Relaxed structures: Sr2In2O5

In Sr2In2O5, one In atom in 8 (6-fold site) was replaced by Mn, Zr or Hg. All runs used one cell of 36 atoms, in which the atoms and the lattice relaxed.

Sr2In2O5 (Ima2), relaxed in r2SCAN+rVV10:
{"group": "Ima2", "cell": {"a": 15.806, "b": 6.048, "c": 5.812}, "sites": [["In", "4a", 0, 0, 0.4915], ["In", "4b", 0.25, 0.5628, 0.033], ["O", "4b", 0.25, 0.6171, 0.3919], ["O", "8c", 0.0166, 0.744, 0.2456], ["O", "8c", 0.1384, 0.0789, 0.448], ["Sr", "8c", 0.107, 0.0245, 0.0047]]}

Mn substituting for In (6-fold site) in Sr2In2O5 (Ima2), 1 in 8, spin-polarized, relaxed in r2SCAN:
36
Lattice="0.0087 -5.9284 5.7137 0.0106 -5.9355 -5.7211 8.0937 2.9551 2.8592" pbc="T T T"
O 0.172 -7.337 -4.255
O 2.292 -5.544 -3.089
Sr 1.738 -3.161 -2.856
Sr 6.37 -3.094 -2.796
O 0.163 -7.3 -1.555
O 7.954 -1.572 -1.396
O 4.093 -6.598 -0.581
O 4.018 -0.652 -0.59
O 2.237 -9.28 -0.29
O 5.82 -3.375 -0.276
O 2.177 -3.373 -0.202
In 0.025 -8.906 -0.064
Sr 1.747 -5.816 -0.079
Mn 8.099 -2.979 -0.052
Sr 6.381 -5.753 0.011
In 4.089 -8.558 0.178
In 4.018 -2.612 0.18
O 7.927 -1.619 1.3
O 0.264 -7.456 1.367
O 7.871 -7.442 1.393
O 4.055 -8.248 2.27
O 4.061 -2.322 2.276
O 2.233 -5.467 2.536
O 5.917 0.399 2.547
O 5.894 -5.566 2.664
In 0.014 -5.929 2.788
Sr 6.379 -3.117 2.802
Sr 1.731 -3.046 2.838
In 8.088 -0.002 2.794
In 4.02 -6.285 3.03
In 4.101 -0.365 3.045
O 0.294 -7.388 4.249
O 7.816 -1.449 4.233
O 5.881 -3.434 5.442
Sr 6.374 -5.858 5.678
Sr 1.735 -5.793 5.796

Mn substituting for In (6-fold site) in Sr2In2O5 (Ima2), 1 in 8, spin-polarized, relaxed in PBEsol:
36
Lattice="0.0082 -5.9207 5.6969 0.0108 -5.9319 -5.7084 8.018 2.9535 2.8524" pbc="T T T"
O 0.175 -7.329 -4.229
O 2.244 -5.542 -3.079
Sr 1.723 -3.171 -2.83
Sr 6.312 -3.091 -2.771
O 0.169 -7.283 -1.548
O 7.876 -1.575 -1.377
O 4.059 -6.585 -0.577
O 3.978 -0.645 -0.589
O 2.223 -9.303 -0.33
O 5.793 -3.372 -0.279
O 2.157 -3.4 -0.231
In 0.03 -8.9 -0.06
Sr 1.734 -5.81 -0.082
Sr 6.32 -5.736 0.031
Mn 8.022 -2.976 -0.044
In 4.058 -8.551 0.17
In 3.983 -2.61 0.174
O 7.84 -1.628 1.3
O 0.295 -7.46 1.373
O 7.768 -7.442 1.4
O 4.016 -8.25 2.264
O 4.022 -2.321 2.272
O 2.211 -5.426 2.483
O 5.858 0.437 2.496
O 5.835 -5.536 2.633
In 0.014 -5.921 2.782
Sr 6.316 -3.117 2.798
Sr 1.717 -3.039 2.839
In 8.008 0.002 2.792
In 3.971 -6.28 3.013
In 4.064 -0.359 3.034
O 0.332 -7.368 4.25
O 7.701 -1.434 4.233
O 5.827 -3.462 5.387
Sr 6.309 -5.853 5.664
Sr 1.719 -5.785 5.801

Mn substituting for In (6-fold site) in Sr2In2O5 (Ima2), 1 in 8, spin-polarized, relaxed in r2SCAN+rVV10:
36
Lattice="0.0082 -5.903 5.6853 0.0106 -5.9109 -5.6935 8.0771 2.9433 2.8452" pbc="T T T"
O 2.273 -5.532 -3.065
Sr 1.735 -3.145 -2.843
Sr 6.358 -3.075 -2.79
O 0.163 -7.272 -1.548
O 7.939 -1.564 -1.391
O 4.085 -6.563 -0.569
O 4.009 -0.643 -0.579
O 2.231 -9.243 -0.293
O 5.822 -3.35 -0.267
O 2.17 -3.359 -0.197
In 0.028 -8.869 -0.066
Sr 1.743 -5.796 -0.083
Mn 8.082 -2.966 -0.053
Sr 6.368 -5.732 0.01
In 4.082 -8.527 0.174
In 4.012 -2.606 0.179
O 7.909 -1.61 1.295
O 0.273 -7.425 1.359
O 7.849 -7.412 1.385
O 0.159 -1.396 1.456
O 4.045 -8.219 2.266
O 4.054 -2.318 2.275
O 2.224 -5.439 2.52
O 5.903 0.403 2.528
O 5.885 -5.545 2.655
In 0.014 -5.903 2.771
Sr 6.366 -3.101 2.784
Sr 1.725 -3.024 2.818
In 8.068 -0.001 2.778
In 4.009 -6.253 3.013
In 4.091 -0.357 3.029
O 0.303 -7.356 4.226
O 7.788 -1.44 4.212
O 5.873 -3.422 5.414
Sr 6.36 -5.841 5.644
Sr 1.73 -5.774 5.761

Mn substituting for In (6-fold site) in Sr2In2O5 (Ima2), 1 in 8, spin-polarized, relaxed in HSE06:
36
Lattice="0.0091 -5.937 5.7263 0.01 -5.9432 -5.7327 8.0532 2.9591 2.8657" pbc="T T T"
O 2.311 -5.523 -3.124
Sr 1.73 -3.173 -2.853
Sr 6.336 -3.112 -2.789
O 0.17 -7.303 -1.557
O 7.903 -1.578 -1.396
O 4.068 -6.621 -0.596
O 4.002 -0.664 -0.6
O 2.231 -9.3 -0.294
O 5.76 -3.409 -0.301
O 2.172 -3.386 -0.215
In 0.022 -8.919 -0.06
Sr 1.735 -5.813 -0.062
Sr 6.347 -5.754 0.021
Mn 8.058 -2.983 -0.048
In 4.066 -8.561 0.185
In 3.995 -2.607 0.185
O 7.881 -1.626 1.301
O 0.262 -7.469 1.372
O 7.83 -7.448 1.397
O 0.171 -1.404 1.475
O 4.036 -8.244 2.263
O 4.041 -2.315 2.269
O 2.232 -5.471 2.54
O 5.884 0.401 2.551
O 5.857 -5.559 2.658
In 0.013 -5.937 2.799
Sr 6.349 -3.129 2.822
In 8.051 -0.001 2.805
Sr 1.721 -3.065 2.859
In 4.003 -6.3 3.043
In 4.083 -0.375 3.055
O 7.782 -1.453 4.241
O 0.29 -7.398 4.261
O 5.841 -3.442 5.448
Sr 6.344 -5.85 5.705
Sr 1.729 -5.79 5.821

Zr substituting for In (6-fold site) in Sr2In2O5 (Ima2), 1 in 8, relaxed in r2SCAN:
36
Lattice="-0.0103 -6.0506 5.8466 -0.0096 -6.0538 -5.85 7.9817 3.0397 2.9245" pbc="T T T"
O 2.092 -5.615 -3.185
Zr -0.008 -6.052 -2.981
Sr 6.246 -3.168 -2.972
Sr 1.742 -3.125 -2.882
O 0.238 -7.494 -1.532
O 3.962 -6.735 -0.645
O 4.013 -0.704 -0.632
O 2.155 -9.547 -0.312
O 2.189 -3.485 -0.288
O 5.872 -3.446 -0.221
In -0.016 -9.08 -0.056
In -0.004 -3.025 -0.051
Sr 6.22 -5.938 0.032
Sr 1.729 -5.896 0.077
In 3.952 -8.694 0.167
In 4.002 -2.651 0.196
O 0.247 -7.612 1.428
O 7.701 -7.582 1.426
O 7.748 -1.565 1.394
O 0.235 -1.5 1.441
O 3.977 -8.37 2.273
O 3.971 -2.318 2.298
O 5.796 -5.565 2.618
O 5.784 0.467 2.624
O 2.178 -5.604 2.666
Sr 1.719 -3.197 2.949
Sr 6.226 -3.157 2.991
In 4.004 -6.422 3.11
In 3.966 -0.359 3.101
O 7.725 -1.455 4.348
O 7.708 -7.565 4.362
O 0.235 -7.538 4.356
O 5.782 -3.465 5.564
Sr 1.725 -5.908 5.796
In 7.969 -3.013 5.79
Sr 6.244 -5.87 5.877

Zr substituting for In (6-fold site) in Sr2In2O5 (Ima2), 1 in 8, relaxed in PBEsol:
36
Lattice="-0.0097 -6.0478 5.8395 -0.0102 -6.0479 -5.8397 7.9045 3.0368 2.9202" pbc="T T T"
O 2.074 -5.591 -3.205
Zr -0.008 -6.047 -2.968
Sr 6.186 -3.167 -2.944
Sr 1.727 -3.131 -2.859
O 0.244 -7.479 -1.519
O 7.632 -1.512 -1.468
O 3.925 -6.719 -0.632
O 3.973 -0.693 -0.625
O 2.142 -9.565 -0.349
O 2.177 -3.513 -0.323
O 5.813 -3.464 -0.251
In -0.014 -9.074 -0.045
Sr 1.712 -5.888 0.089
Sr 6.157 -5.926 0.055
In 3.915 -8.684 0.173
In 3.962 -2.644 0.195
O 0.272 -7.617 1.442
O 7.599 -7.585 1.441
O 7.661 -1.572 1.401
O 0.249 -1.502 1.453
O 3.94 -8.379 2.284
O 3.932 -2.326 2.3
O 2.163 -5.567 2.62
O 5.733 -5.536 2.588
O 5.717 0.497 2.577
In 7.899 0.015 2.877
Sr 1.702 -3.195 2.96
Sr 6.162 -3.162 3
In 3.962 -6.422 3.107
In 3.93 -0.365 3.1
O 0.261 -7.524 4.367
O 7.621 -1.445 4.356
O 5.719 -3.497 5.517
Sr 1.71 -5.9 5.811
In 7.892 -3.012 5.79
Sr 6.184 -5.866 5.882

Zr substituting for In (6-fold site) in Sr2In2O5 (Ima2), 1 in 8, relaxed in r2SCAN+rVV10:
36
Lattice="-0.0107 -6.0284 5.8181 -0.0103 -6.033 -5.8229 7.9642 3.03 2.9112" pbc="T T T"
O 2.084 -5.589 -3.177
Zr -0.008 -6.031 -2.968
Sr 6.231 -3.154 -2.958
Sr 1.739 -3.111 -2.872
O 0.244 -7.468 -1.521
O 3.95 -6.708 -0.638
O 4.006 -0.695 -0.623
O 2.147 -9.515 -0.311
O 2.181 -3.475 -0.289
O 5.861 -3.438 -0.223
In -0.003 -3.015 -0.052
Sr 6.204 -5.921 0.025
Sr 1.723 -5.88 0.075
In 3.942 -8.667 0.164
In 3.993 -2.645 0.193
O 0.248 -7.585 1.422
O 7.679 -7.555 1.42
O 7.726 -1.559 1.391
O 0.242 -1.499 1.435
O 3.968 -8.342 2.266
O 3.961 -2.313 2.294
O 5.785 -5.539 2.6
O 5.775 0.467 2.614
O 2.171 -5.584 2.653
In 7.946 -6.017 2.854
Sr 1.714 -3.183 2.932
Sr 6.212 -3.14 2.975
In 3.996 -6.394 3.095
In 3.955 -0.351 3.082
O 0.237 -7.51 4.335
O 7.681 -7.534 4.34
O 7.704 -1.45 4.33
O 5.77 -3.453 5.538
Sr 1.721 -5.89 5.767
Sr 6.231 -5.85 5.848
In 7.951 -3.001 5.763

Zr substituting for In (6-fold site) in Sr2In2O5 (Ima2), 1 in 8, relaxed in HSE06:
36
Lattice="-0.0094 -6.0505 5.8543 -0.0095 -6.0498 -5.8537 7.9531 3.0371 2.9269" pbc="T T T"
O 2.09 -5.617 -3.183
Zr -0.007 -6.049 -2.983
Sr 6.225 -3.175 -2.97
Sr 1.734 -3.133 -2.875
O 0.231 -7.491 -1.54
O 3.95 -6.735 -0.643
O 3.996 -0.708 -0.638
O 2.155 -9.543 -0.317
O 2.191 -3.482 -0.291
O 5.848 -3.441 -0.221
In -0.012 -9.078 -0.053
Sr 6.2 -5.927 0.047
Sr 1.723 -5.881 0.085
In 3.939 -8.684 0.177
In 3.989 -2.64 0.202
O 0.249 -7.608 1.426
O 7.673 -7.58 1.427
O 7.724 -1.565 1.389
O 0.23 -1.495 1.44
O 3.963 -8.369 2.277
O 3.959 -2.314 2.296
O 5.772 -5.569 2.627
O 5.751 0.468 2.619
O 2.176 -5.601 2.667
In 7.946 0.014 2.876
Sr 1.716 -3.206 2.961
Sr 6.203 -3.172 3.002
In 3.989 -6.431 3.118
In 3.951 -0.371 3.114
O 7.698 -1.456 4.348
O 7.69 -7.57 4.368
O 0.233 -7.538 4.36
O 5.755 -3.468 5.565
Sr 1.717 -5.898 5.807
In 7.941 -3.015 5.795
Sr 6.219 -5.861 5.891

Hg substituting for In (6-fold site) in Sr2In2O5 (Ima2), 1 in 8, spin-polarized, relaxed in r2SCAN:
36
Lattice="0.0178 -6.0855 5.8303 0.0144 -6.0807 -5.8254 7.9789 3.0196 2.9149" pbc="T T T"
O 2.482 -5.445 -3.395
Sr 1.739 -3.202 -2.891
Sr 6.242 -3.232 -2.847
O 0.341 -7.56 -1.442
O 4.005 -6.845 -0.656
O 3.989 -0.723 -0.637
O 5.529 -3.697 -0.489
O 2.207 -9.571 -0.293
O 2.149 -3.524 -0.287
Sr 6.267 -5.943 0.015
Hg 7.991 -3.064 -0.024
In 0.026 -3.04 -0.035
Sr 1.752 -5.948 0.062
In 4.008 -8.767 0.199
In 3.944 -2.673 0.174
O 0.261 -7.642 1.441
O 7.75 -7.644 1.448
O 0.325 -1.581 1.47
O 7.66 -1.584 1.452
O 4.016 -8.382 2.269
O 4.011 -2.343 2.266
O 2.234 -5.616 2.624
O 5.801 -5.609 2.619
O 5.866 0.409 2.638
In 0.02 -6.083 2.894
In 7.984 -6.106 2.879
Sr 1.739 -3.204 2.965
Sr 6.275 -3.199 2.977
In 4.019 -6.463 3.111
In 4.05 -0.391 3.09
O 0.286 -7.565 4.364
O 7.692 -7.572 4.37
O 7.747 -1.522 4.354
O 5.782 -3.533 5.556
Sr 1.752 -5.913 5.903
Sr 6.277 -5.945 5.885

Hg substituting for In (6-fold site) in Sr2In2O5 (Ima2), 1 in 8, spin-polarized, relaxed in PBEsol:
36
Lattice="0.0177 -6.0793 5.8191 0.0139 -6.0698 -5.8093 7.9091 3.0145 2.9072" pbc="T T T"
O 2.447 -5.431 -3.393
Sr 1.723 -3.207 -2.87
Sr 6.188 -3.222 -2.827
O 0.353 -7.55 -1.421
O 3.974 -6.822 -0.642
O 3.951 -0.713 -0.631
O 5.492 -3.698 -0.498
O 2.196 -9.588 -0.32
O 2.136 -3.546 -0.318
Sr 6.214 -5.924 0.033
Hg 7.92 -3.06 -0.011
In 0.024 -3.036 -0.028
Sr 1.738 -5.938 0.07
In 3.976 -8.752 0.2
In 3.912 -2.668 0.173
O 0.281 -7.64 1.454
O 7.661 -7.639 1.456
O 0.337 -1.588 1.478
O 7.568 -1.581 1.46
O 3.98 -8.386 2.276
O 3.975 -2.348 2.267
O 2.215 -5.584 2.584
O 5.744 -5.58 2.586
O 5.805 0.443 2.598
In 0.02 -6.076 2.894
In 7.916 -6.098 2.882
Sr 1.726 -3.201 2.972
Sr 6.217 -3.2 2.977
In 3.979 -6.458 3.104
In 4.012 -0.391 3.083
O 7.615 -7.556 4.369
O 0.308 -7.546 4.368
O 7.656 -1.516 4.354
O 5.731 -3.555 5.51
Sr 1.737 -5.908 5.906
Sr 6.219 -5.938 5.882

Hg substituting for In (6-fold site) in Sr2In2O5 (Ima2), 1 in 8, spin-polarized, relaxed in r2SCAN+rVV10:
36
Lattice="0.0197 -6.0664 5.8043 0.016 -6.0618 -5.7995 7.9478 3.0078 2.9023" pbc="T T T"
O 2.466 -5.426 -3.381
Sr 1.73 -3.188 -2.878
Sr 6.22 -3.221 -2.839
O 0.351 -7.537 -1.437
O 3.992 -6.821 -0.644
O 3.973 -0.717 -0.628
O 5.517 -3.689 -0.486
O 2.199 -9.547 -0.296
O 2.143 -3.518 -0.289
Sr 6.248 -5.931 0.015
Hg 7.962 -3.057 -0.023
In 0.027 -3.03 -0.034
Sr 1.748 -5.931 0.058
In 3.995 -8.745 0.2
In 3.933 -2.668 0.174
O 0.268 -7.618 1.435
O 7.715 -7.626 1.443
O 7.625 -1.581 1.447
O 0.332 -1.575 1.464
O 4.003 -8.362 2.267
O 3.997 -2.34 2.263
O 2.224 -5.596 2.61
O 5.783 -5.589 2.602
O 5.842 0.411 2.625
In 0.022 -6.065 2.879
In 7.956 -6.089 2.867
Sr 1.734 -3.192 2.949
Sr 6.252 -3.188 2.96
In 4.006 -6.441 3.097
In 4.031 -0.387 3.079
O 0.294 -7.541 4.346
O 7.713 -1.518 4.336
O 7.657 -7.549 4.353
O 5.763 -3.527 5.529
Sr 1.745 -5.899 5.871
Sr 6.254 -5.931 5.858

Hg substituting for In (6-fold site) in Sr2In2O5 (Ima2), 1 in 8, spin-polarized, relaxed in HSE06:
36
Lattice="0.0152 -6.0727 5.8325 0.0118 -6.0692 -5.8289 7.9682 3.0173 2.9167" pbc="T T T"
O 2.489 -5.431 -3.401
Sr 1.741 -3.205 -2.886
Sr 6.227 -3.233 -2.839
O 0.327 -7.532 -1.447
O 3.995 -6.834 -0.667
O 3.984 -0.728 -0.645
O 5.506 -3.69 -0.493
O 2.206 -9.549 -0.299
O 2.145 -3.516 -0.288
Sr 6.25 -5.921 0.02
Hg 7.977 -3.055 -0.024
In 0.025 -3.033 -0.034
Sr 1.745 -5.929 0.073
In 3.997 -8.742 0.199
In 3.934 -2.667 0.176
O 0.254 -7.631 1.44
O 7.739 -7.615 1.441
O 7.654 -1.583 1.441
O 0.319 -1.571 1.478
O 4.007 -8.356 2.26
O 4.003 -2.332 2.258
O 2.236 -5.603 2.621
O 5.785 -5.595 2.624
O 5.856 0.407 2.635
In 0.017 -6.07 2.896
In 7.968 -6.09 2.881
Sr 1.731 -3.203 2.974
Sr 6.265 -3.195 2.987
In 4.01 -6.451 3.116
In 4.047 -0.39 3.09
O 7.737 -1.521 4.35
O 7.686 -7.567 4.37
O 0.28 -7.548 4.365
O 5.763 -3.523 5.556
Sr 1.752 -5.891 5.917
Sr 6.269 -5.923 5.892
